Relaxed structures: ZrN

Biaxial strain was applied to ZrN in the (111) plane. Positive strain is tensile. The atoms and the rest of the lattice relaxed, so that the only stress is the imposed one.

ZrN (Fm-3m), -0.8% biaxial strain in the (111) plane, relaxed in r2SCAN (our DFT code):
{"group": "R-3m", "cell": {"a": 3.217, "c": 8.001}, "sites": [["N", "3b", 0, 0, 0.5], ["Zr", "3a", 0, 0, 0]]}

ZrN (Fm-3m), -0.8% biaxial strain in the (111) plane, relaxed in PBEsol (our DFT code):
{"group": "R-3m", "cell": {"a": 3.193, "c": 7.946}, "sites": [["N", "3b", 0, 0, 0.5], ["Zr", "3a", 0, 0, 0]]}

ZrN (Fm-3m), -0.8% biaxial strain in the (111) plane, relaxed in AM05 (VASP):
{"group": "R-3m", "cell": {"a": 3.192, "c": 7.941}, "sites": [["N", "3b", 0, 0, 0.5], ["Zr", "3a", 0, 0, 0]]}

ZrN (Fm-3m), -0.8% biaxial strain in the (111) plane, relaxed in r2SCAN-L (VASP):
{"group": "R-3m", "cell": {"a": 3.221, "c": 8.013}, "sites": [["N", "3b", 0, 0, 0.5], ["Zr", "3a", 0, 0, 0]]}

ZrN (Fm-3m), -0.8% biaxial strain in the (111) plane, relaxed in LAK (VASP):
{"group": "R-3m", "cell": {"a": 3.247, "c": 8.075}, "sites": [["N", "3b", 0, 0, 0.5], ["Zr", "3a", 0, 0, 0]]}

ZrN (Fm-3m), -0.8% biaxial strain in the (111) plane, relaxed in HSE06 (our DFT code):
{"group": "R-3m", "cell": {"a": 3.2, "c": 7.965}, "sites": [["N", "3b", 0, 0, 0.5], ["Zr", "3a", 0, 0, 0]]}

ZrN (Fm-3m), -1.6% biaxial strain in the (111) plane, relaxed in r2SCAN (our DFT code):
{"group": "R-3m", "cell": {"a": 3.191, "c": 8.058}, "sites": [["N", "3b", 0, 0, 0.5], ["Zr", "3a", 0, 0, 0]]}

ZrN (Fm-3m), -1.6% biaxial strain in the (111) plane, relaxed in PBEsol (our DFT code):
{"group": "R-3m", "cell": {"a": 3.168, "c": 8.004}, "sites": [["N", "3b", 0, 0, 0.5], ["Zr", "3a", 0, 0, 0]]}

ZrN (Fm-3m), -1.6% biaxial strain in the (111) plane, relaxed in AM05 (VASP):
{"group": "R-3m", "cell": {"a": 3.166, "c": 8.0}, "sites": [["N", "3b", 0, 0, 0.5], ["Zr", "3a", 0, 0, 0]]}

ZrN (Fm-3m), -1.6% biaxial strain in the (111) plane, relaxed in r2SCAN-L (VASP):
{"group": "R-3m", "cell": {"a": 3.195, "c": 8.071}, "sites": [["N", "3b", 0, 0, 0.5], ["Zr", "3a", 0, 0, 0]]}

ZrN (Fm-3m), -1.6% biaxial strain in the (111) plane, relaxed in LAK (VASP):
{"group": "R-3m", "cell": {"a": 3.221, "c": 8.13}, "sites": [["N", "3b", 0, 0, 0.5], ["Zr", "3a", 0, 0, 0]]}

ZrN (Fm-3m), -1.6% biaxial strain in the (111) plane, relaxed in HSE06 (our DFT code):
{"group": "R-3m", "cell": {"a": 3.174, "c": 8.018}, "sites": [["N", "3b", 0, 0, 0.5], ["Zr", "3a", 0, 0, 0]]}

ZrN (Fm-3m), -2.4% biaxial strain in the (111) plane, relaxed in r2SCAN (our DFT code):
{"group": "R-3m", "cell": {"a": 3.165, "c": 8.111}, "sites": [["N", "3b", 0, 0, 0.5], ["Zr", "3a", 0, 0, 0]]}

ZrN (Fm-3m), -2.4% biaxial strain in the (111) plane, relaxed in PBEsol (our DFT code):
{"group": "R-3m", "cell": {"a": 3.142, "c": 8.058}, "sites": [["N", "3b", 0, 0, 0.5], ["Zr", "3a", 0, 0, 0]]}

ZrN (Fm-3m), -2.4% biaxial strain in the (111) plane, relaxed in AM05 (VASP):
{"group": "R-3m", "cell": {"a": 3.14, "c": 8.054}, "sites": [["N", "3b", 0, 0, 0.5], ["Zr", "3a", 0, 0, 0]]}

ZrN (Fm-3m), -2.4% biaxial strain in the (111) plane, relaxed in r2SCAN-L (VASP):
{"group": "R-3m", "cell": {"a": 3.169, "c": 8.126}, "sites": [["N", "3b", 0, 0, 0.5], ["Zr", "3a", 0, 0, 0]]}

ZrN (Fm-3m), -2.4% biaxial strain in the (111) plane, relaxed in LAK (VASP):
{"group": "R-3m", "cell": {"a": 3.195, "c": 8.185}, "sites": [["N", "3b", 0, 0, 0.5], ["Zr", "3a", 0, 0, 0]]}

ZrN (Fm-3m), -2.4% biaxial strain in the (111) plane, relaxed in HSE06 (our DFT code):
{"group": "R-3m", "cell": {"a": 3.149, "c": 8.063}, "sites": [["N", "3b", 0, 0, 0.5], ["Zr", "3a", 0, 0, 0]]}

ZrN (Fm-3m), -2.4% biaxial strain in the (111) plane, other dimensions held, relaxed in r2SCAN (our DFT code):
{"group": "R-3m", "cell": {"a": 3.165, "c": 7.944}, "sites": [["N", "3b", 0, 0, 0.5], ["Zr", "3a", 0, 0, 0]]}

ZrN (Fm-3m), -2.4% biaxial strain in the (111) plane, other dimensions held, relaxed in PBEsol (our DFT code):
{"group": "R-3m", "cell": {"a": 3.142, "c": 7.885}, "sites": [["N", "3b", 0, 0, 0.5], ["Zr", "3a", 0, 0, 0]]}

ZrN (Fm-3m), -2.4% biaxial strain in the (111) plane, other dimensions held, relaxed in AM05 (VASP):
{"group": "R-3m", "cell": {"a": 3.14, "c": 7.881}, "sites": [["N", "3b", 0, 0, 0.5], ["Zr", "3a", 0, 0, 0]]}

ZrN (Fm-3m), -2.4% biaxial strain in the (111) plane, other dimensions held, relaxed in r2SCAN-L (VASP):
{"group": "R-3m", "cell": {"a": 3.169, "c": 7.953}, "sites": [["N", "3b", 0, 0, 0.5], ["Zr", "3a", 0, 0, 0]]}

ZrN (Fm-3m), -2.4% biaxial strain in the (111) plane, other dimensions held, relaxed in LAK (VASP):
{"group": "R-3m", "cell": {"a": 3.195, "c": 8.018}, "sites": [["N", "3b", 0, 0, 0.5], ["Zr", "3a", 0, 0, 0]]}

ZrN (Fm-3m), -2.4% biaxial strain in the (111) plane, other dimensions held, relaxed in HSE06 (our DFT code):
{"group": "R-3m", "cell": {"a": 3.149, "c": 7.902}, "sites": [["N", "3b", 0, 0, 0.5], ["Zr", "3a", 0, 0, 0]]}
